Relaxed structures: BP

In BP, a fraction x of the P atoms was replaced by Sb. Every composition used one cell of 8 atoms with 4 of these sites, and the atoms and the lattice relaxed.

BP (F-43m), relaxed in MS2 (GPAW):
{"group": "F-43m", "cell": {"a": 4.528}, "sites": [["B", "4a", 0, 0, 0], ["P", "4c", 0.25, 0.25, 0.25]]}

B4SbP3 (P-43m), relaxed in PBEsol (VASP):
{"group": "P-43m", "cell": {"a": 4.7}, "sites": [["B", "4e", 0.2335, 0.2335, 0.2335], ["P", "3d", 0, 0, 0.5], ["Sb", "1b", 0.5, 0.5, 0.5]]}

B2SbP (P-4m2), relaxed in MS2 (GPAW):
{"group": "P-4m2", "cell": {"a": 3.426, "c": 4.921}, "sites": [["B", "2g", 0, 0.5, 0.2161], ["P", "1a", 0, 0, 0], ["Sb", "1c", 0.5, 0.5, 0.5]]}

B4Sb3P (P-43m), relaxed in PBEsol (VASP):
{"group": "P-43m", "cell": {"a": 5.052}, "sites": [["B", "4e", 0.2309, 0.2309, 0.7691], ["P", "1a", 0, 0, 0], ["Sb", "3c", 0, 0.5, 0.5]]}

BSb (F-43m), relaxed in PBEsol (VASP):
{"group": "F-43m", "cell": {"a": 5.234}, "sites": [["B", "4a", 0, 0, 0], ["Sb", "4c", 0.25, 0.25, 0.25]]}

BSb (F-43m), relaxed in MS2 (GPAW):
{"group": "F-43m", "cell": {"a": 5.219}, "sites": [["B", "4a", 0, 0, 0], ["Sb", "4c", 0.25, 0.25, 0.25]]}
